Crystal record: Hf5CrRu10B4 (P4/m)

The starting structure is that of Nb5CrRu10B4 (P4/m), with Nb replaced by Hf.

Method
VASP relaxed the atoms and the lattice in PBE, with PBE PAW potentials (B, Cr_pv, Ru_pv, Hf_pv), a 520 eV cutoff, Gaussian smearing of 0.1 eV and 3×3×9 k-points along the computed cell's own vectors. The spins are collinear and spin–orbit coupling is left out, so no moment has an orbital part. An atom's moment is the part within a sphere round it, so the atoms' moments needn't add up to the cell's.

Computing times, on virtual CPUs of a shared server
Method | k-points | Work | Runs | Total CPU time
PBE (VASP) | 3×3×9 | 1 cell of 20 atoms, relaxed | 3 | 88 min
A total includes any relaxation, mostly from another method's geometry, and further runs for band edges, spin states, other properties or references, whose cells and meshes can differ.

The PBE formation energy is against the pure elements, each relaxed by the same method, and has no fitted corrections. In a test on known compounds, such values lay typically 0.05 eV per atom from measured enthalpies, and over 0.18 in one case of ten. It doesn't show whether the crystal is stable against other compounds.

Results
Property | Method and value
Net spin moment of the 20-atom cell | PBE gives 0.00 μB
Formation energy | PBE gives −0.610 eV/atom
Volume | PBE gives 13.63 Å³ per atom

In PBE the state given has no atom with a moment of 0.1 μB or more, and no gap or one of under 0.1 eV. Its spins started with sizes of 3 μB on Cr. The crystal was relaxed from a start with parallel spins. No antiparallel start was tried, and one might keep its moments. The relaxation kept the symmetry of the atoms and their starting spins. Any distortions of under 0.02 Å were then averaged out.

Structure
The crystal is tetragonal (P4/m). Its 20-atom cell in POSCAR format:
Hf5CrRu10B4
1.0
9.3955 0 0
0 9.3955 0
0 0 3.0876
B Cr Ru Hf
4 1 10 5
Direct
0.8752 0.6203 0
0.1248 0.3797 0
0.6203 0.1248 0
0.3797 0.8752 0
0.5 0.5 0
0.7103 0.564 0.5
0.2897 0.436 0.5
0.7775 0.0776 0.5
0.2225 0.9224 0.5
0.564 0.2897 0.5
0.436 0.7103 0.5
0.0776 0.2225 0.5
0.9224 0.7775 0.5
0 0.5 0.5
0.5 0 0.5
0.675 0.8236 0
0.325 0.1764 0
0.8236 0.325 0
0.1764 0.675 0
0 0 0

Spin moments in μB, in the same order of atoms:
PBE: 0.00 0.00 0.00 0.00 0.00 0.00 0.00 0.00 0.00 0.00 0.00 0.00 0.00 0.00 0.00 0.00 0.00 0.00 0.00 0.00